Relaxed structures: ZrRuCo4

Biaxial strain was applied to ZrRuCo4 in the (001) plane. Positive strain is tensile. The atoms and the rest of the lattice relaxed, so that the only stress is the imposed one.

ZrRuCo4 (F-43m), -2% biaxial strain in the (001) plane, spin-polarized, relaxed in PBEsol (VASP):
{"group": "I-4m2", "cell": {"a": 4.632, "c": 6.827}, "sites": [["Co", "8i", 0, 0.2481, 0.3743], ["Ru", "2d", 0, 0.5, 0.75], ["Zr", "2a", 0, 0, 0]]}

ZrRuCo4 (F-43m), -1% biaxial strain in the (001) plane, spin-polarized, relaxed in PBEsol (VASP):
{"group": "I-4m2", "cell": {"a": 4.68, "c": 6.754}, "sites": [["Co", "8i", 0, 0.2487, 0.3748], ["Ru", "2d", 0, 0.5, 0.75], ["Zr", "2a", 0, 0, 0]]}

ZrRuCo4 (F-43m), +1% biaxial strain in the (001) plane, spin-polarized, relaxed in PBEsol (VASP):
{"group": "I-4m2", "cell": {"a": 4.774, "c": 6.619}, "sites": [["Co", "8i", 0, 0.2498, 0.3759], ["Ru", "2d", 0, 0.5, 0.75], ["Zr", "2a", 0, 0, 0]]}

ZrRuCo4 (F-43m), +2% biaxial strain in the (001) plane, spin-polarized, relaxed in PBEsol (VASP):
{"group": "I-4m2", "cell": {"a": 4.821, "c": 6.556}, "sites": [["Co", "8i", 0, 0.2504, 0.3764], ["Ru", "2d", 0, 0.5, 0.75], ["Zr", "2a", 0, 0, 0]]}

ZrRuCo4 (F-43m), +2% biaxial strain in the (001) plane, other dimensions held, spin-polarized, relaxed in PBEsol (VASP):
{"group": "I-4m2", "cell": {"a": 4.821, "c": 6.685}, "sites": [["Co", "8i", 0, 0.2499, 0.3759], ["Ru", "2d", 0, 0.5, 0.75], ["Zr", "2a", 0, 0, 0]]}
